Relaxed structures: WSi2

Biaxial strain was applied to WSi2 in the (001) plane. Positive strain is tensile. The atoms and the rest of the lattice relaxed, so that the only stress is the imposed one.

WSi2 (I4/mmm), -1.2% biaxial strain in the (001) plane, relaxed in PBEsol (VASP):
{"group": "I4/mmm", "cell": {"a": 3.165, "c": 7.856}, "sites": [["Si", "4e", 0, 0, 0.3341], ["W", "2a", 0, 0, 0]]}

WSi2 (I4/mmm), -2.4% biaxial strain in the (001) plane, relaxed in PBEsol (VASP):
{"group": "I4/mmm", "cell": {"a": 3.127, "c": 7.896}, "sites": [["Si", "4e", 0, 0, 0.3339], ["W", "2a", 0, 0, 0]]}

WSi2 (I4/mmm), -3.6% biaxial strain in the (001) plane, relaxed in PBEsol (VASP):
{"group": "I4/mmm", "cell": {"a": 3.089, "c": 7.942}, "sites": [["Si", "4e", 0, 0, 0.3335], ["W", "2a", 0, 0, 0]]}

WSi2 (I4/mmm), -3.6% biaxial strain in the (001) plane, other dimensions held, relaxed in PBEsol (VASP):
{"group": "I4/mmm", "cell": {"a": 3.089, "c": 7.82}, "sites": [["Si", "4e", 0, 0, 0.3332], ["W", "2a", 0, 0, 0]]}
